Crystal record: Pd8InAl2 (C2/m)

The starting structure is a calculated one from the Alexandria database (agm003532840).

Method
Structure relaxed by r2SCAN in our DFT code. Also run on that structure: the hybrid HSE06 (our DFT code). Relaxed separately: PBEsol (our DFT code) and the machine-learned potential PET-OMat-S.

Computing times, on virtual CPUs of a shared AMD EPYC server
Method | k-points | One run
r2SCAN (our DFT code) | 8×8×5 | 1.9 min on 1 CPU
r2SCAN (VASP) | 8×8×5 | not given
PBEsol (our DFT code) | 8×8×5 | 79 s on 1 CPU
r2SCAN+D3(BJ) (our DFT code) | 8×8×5 | 1.9 min on 2 CPUs
mBEEF (VASP) | 8×8×5 | not given
HSE06 (our DFT code) | 8×8×5 | 88 s on 12 CPUs
HSE12 (our DFT code) | 8×8×5 | 66 s on 12 CPUs
PET-OMat-S | n/a | under 1 s on 1 CPU
One run is the wall time to compute the 11-atom cell from scratch, at fixed geometry with those k-points, plus any analysis of its bands, orbitals and charges, which differs between methods.

HSE06 tends to make a metal's bands too wide and its moments too large, so a GGA is often nearer to measurement. The density of states is a broadened average over interpolated bands, and can be 20% or more from the value at the Fermi level itself.

Structure
The crystal is monoclinic (C2/m). Its primitive cell in POSCAR format:
Pd8InAl2
1.0
6.8486 -2.0389 0.0097
6.8486 2.0389 0.0097
-2.1156 0 5.9403
Al Pd In
2 8 1
Direct
0.2832 0.2832 0.341
0.7168 0.7168 0.659
0.1058 0.1058 0.4731
0.8942 0.8942 0.5269
0.1796 0.1796 0.9311
0.8204 0.8204 0.0689
0.3419 0.3419 0.772
0.6581 0.6581 0.228
0.4584 0.4584 0.2717
0.5416 0.5416 0.7283
0 0 0

Properties
Formation energy (eV/atom): r2SCAN gives −0.626, PBEsol gives −0.610, PET-OMat-S gives −0.605
Volume per atom (Å³): r2SCAN gives 15.09, PBEsol gives 14.81, PET-OMat-S gives 15.51
Bulk modulus (GPa): PBEsol gives 174, PET-OMat-S gives 142
Density of states within 0.4 eV of E_F (states/eV per atom): r2SCAN gives 0.37, HSE06 gives 0.28, PBEsol gives 0.42
Shear modulus (GPa): PBEsol gives 51, PET-OMat-S gives 41
Debye temperature from elasticity (K): PBEsol gives 302, PET-OMat-S gives 273
Highest phonon at Γ (cm⁻¹): PBEsol gives 317, PET-OMat-S gives 300

It has no band gap in r2SCAN. It has none in HSE06 or HSE12 either.

Stability
At 0 K, PBEsol finds no imaginary vibration at the zone centre.